Computed properties of La2NbVO8 (I-4m2)

La2NbVO8 was built from LaVO4 (I41/amd) by replacing 50% of the V by Nb in an ordered pattern.

Method
r2SCAN: meta-GGA DFT (VASP), gave the structure
HSE06: hybrid DFT (Quantum ESPRESSO), at the r2SCAN geometry

Computing times, on virtual CPUs of a shared Intel Xeon server
Method | k-points | One run
r2SCAN (VASP) | 5×5×5 | not given
rSCAN (VASP) | 5×5×5 | not given
OFR2 (VASP) | 5×5×5 | not given
HSE06 (Quantum ESPRESSO) | 3×3×3 | 11 min on 16 CPUs
HSEsol (VASP) | 3×3×3 | not given
HSE06+BSE (VASP) | 5×5×5 | not given
One run is the wall time to compute the 12-atom cell from scratch, at fixed geometry with those k-points, plus any analysis of its bands, orbitals and charges, which differs between methods. The time of a method with +BSE in its name includes its semilocal bands and screening, but not the run whose gap it borrows.

For the thermal conductivity, force constants were fitted to randomly displaced supercells, with k-meshes of their own, for the phonons' Boltzmann equation with three-phonon, four-phonon and isotope scattering. The crystal is perfect, ordered and at its 0 K volume, and conduction and scattering by electrons are left out. With r2SCAN or PBEsol, half of about 90 measured crystals came within a fifth and nine in ten within a factor of 2, not counting the softest and most anharmonic, for which no value is given. Heat that tunnels between modes is added, by Wigner's formula. Where no program gave Born charges under r2SCAN, PBEsol's were used, which in eleven tests changed a value by up to 4%. A random alloy can conduct several times less than an ordered one, and tens of times less if its masses differ widely. A learned potential lacks long-range dipole forces, and is typically 10 to 25% from DFT.

Structure
data_La2NbVO8
_symmetry_space_group_name_H-M 'I-4m2'
_symmetry_Int_Tables_number 119
_cell_length_a 7.522
_cell_length_b 7.522
_cell_length_c 6.72
_cell_angle_alpha 90
_cell_angle_beta 90
_cell_angle_gamma 90
loop_
_atom_site_label
_atom_site_fract_x
_atom_site_fract_y
_atom_site_fract_z
O1 0 0.1843 0.3189
O2 0.3227 0 0.0883
Nb1 0 0 0.5
V1 0.5 0 0.25
La1 0 0.5 0.25
La2 0 0 0

Properties
Property | Method and value
Band gap (eV) | r2SCAN gives 3.84, HSE06 gives 4.97
Formation energy (eV/atom) | r2SCAN gives −3.372
Volume per atom (Å³) | r2SCAN gives 15.84
Mean lattice thermal conductivity at 300 K (W/(m K)) | r2SCAN gives 5.62

In r2SCAN the gap is nearly direct; the valence edge is mainly O p.

Experiment
A sample of this composition has been made, with a cell that fits I41/a (Kumar et al., 2026).

Stability
At 0 K, r2SCAN finds no imaginary vibration at the zone centre.